Relaxed structures: TiN

In TiN, every N atom was replaced by C, P or As. Each began in the structure of TiN, and the atoms and the lattice relaxed within its symmetry.

TiC (P63/mmc), unstable to distortion according to a learned potential, relaxed in PBEsol (VASP):
{"group": "P6_3/mmc", "cell": {"a": 3.008, "c": 10.732}, "sites": [["C", "4f", "1/3", "2/3", 0.1225], ["Ti", "2a", 0, 0, 0], ["Ti", "2b", 0, 0, 0.25]]}

TiP (P63/mmc), spin-polarized, relaxed in PBEsol (VASP):
{"group": "P6_3/mmc", "cell": {"a": 3.375, "c": 12.407}, "sites": [["P", "4f", "1/3", "2/3", 0.1242], ["Ti", "2a", 0, 0, 0], ["Ti", "2b", 0, 0, 0.25]]}

TiAs (P63/mmc), spin-polarized, relaxed in PBEsol (VASP):
{"group": "P6_3/mmc", "cell": {"a": 3.492, "c": 12.893}, "sites": [["As", "4f", "1/3", "2/3", 0.1239], ["Ti", "2a", 0, 0, 0], ["Ti", "2b", 0, 0, 0.25]]}

TiC (P63/mmc), held on the lattice of TiN, relaxed in PBEsol (VASP):
{"group": "P6_3/mmc", "cell": {"a": 2.906, "c": 10.498}, "sites": [["C", "4f", "1/3", "2/3", 0.1227], ["Ti", "2a", 0, 0, 0], ["Ti", "2b", 0, 0, 0.25]]}
